Relaxed structures: SiC

One point defect at a time was put into SiC: Si vacancy; H interstitial. The perfect cell has 48 atoms. Its lattice was held, and the atoms relaxed.

A neutral Si vacancy in SiC (P63/mmc), 48-atom cell, relaxed in PBEsol (VASP):
{"group": "R-3", "cell": {"a": 9.89, "c": 14.218}, "sites": [["C", "18f", 0.0001, 0.8247, 0.0864], ["C", "18f", 0.0001, 0.6645, 0.2512], ["C", "18f", 0.0004, 0.1688, 0.2499], ["C", "18f", 0.0005, 0.8343, 0.4164], ["Si", "3b", 0, 0, 0.5], ["Si", "6c", 0, 0, 0.1342], ["Si", "6c", 0, 0, 0.3215], ["Si", "9d", 0, 0.5, 0.5], ["Si", "9e", 0, 0.5, 0], ["Si", "18f", 0.0012, 0.4978, 0.166], ["Si", "18f", 0.0076, 0.5037, 0.6668]]}

A neutral H interstitial in SiC (P63/mmc), 48-atom cell, relaxed in PBEsol (VASP):
49
Lattice="2.8549 -4.9449 -4.7392 -5.7098 0 -4.7392 2.8549 4.9449 -4.7392" pbc="T T T"
Si -0.057 0.029 -11.863
C 0.007 -1.629 -10.66
H 1.751 -0.131 -10.667
C -1.454 0.832 -10.661
C 1.284 0.889 -10.669
Si -1.419 -2.465 -9.492
Si 1.434 -2.456 -9.48
Si -2.859 0.004 -9.469
Si -0.057 0.023 -9.456
Si -1.416 2.483 -9.479
Si 1.443 2.471 -9.466
Si 3.023 -0.029 -9.379
C -2.865 -3.285 -8.333
C 0.016 -3.297 -8.299
C -1.418 -0.823 -8.294
C 1.45 -0.798 -8.315
C 4.329 -0.836 -8.274
C 2.869 1.643 -8.3
C -2.843 1.654 -8.296
C -0.008 1.667 -8.266
C -1.394 4.146 -8.279
Si -4.272 -2.463 -7.114
Si -1.411 -2.47 -7.136
Si 1.438 -2.45 -7.116
Si -2.831 0.005 -7.132
Si 0.003 0.011 -7.103
Si 2.827 0.008 -7.062
Si -4.267 2.476 -7.111
Si -1.42 2.489 -7.112
Si 1.444 2.463 -7.103
C 1.412 -4.124 -5.937
C -2.835 -1.659 -5.933
C 0.01 -1.653 -5.937
C 2.862 -1.638 -5.932
C -4.274 0.831 -5.934
C -1.427 0.834 -5.925
C 1.42 0.829 -5.92
C 0.034 3.321 -5.917
C 2.877 3.303 -5.925
Si -2.851 0.009 -4.799
Si 1.44 -2.453 -4.749
Si -5.66 0.004 -4.744
Si 0.004 0.009 -4.744
Si 1.453 2.461 -4.735
C -1.373 -0.838 -3.585
C 1.445 -0.814 -3.559
C 0.009 1.656 -3.553
Si -2.688 -0.025 -2.483
Si 0.044 0.002 -2.378
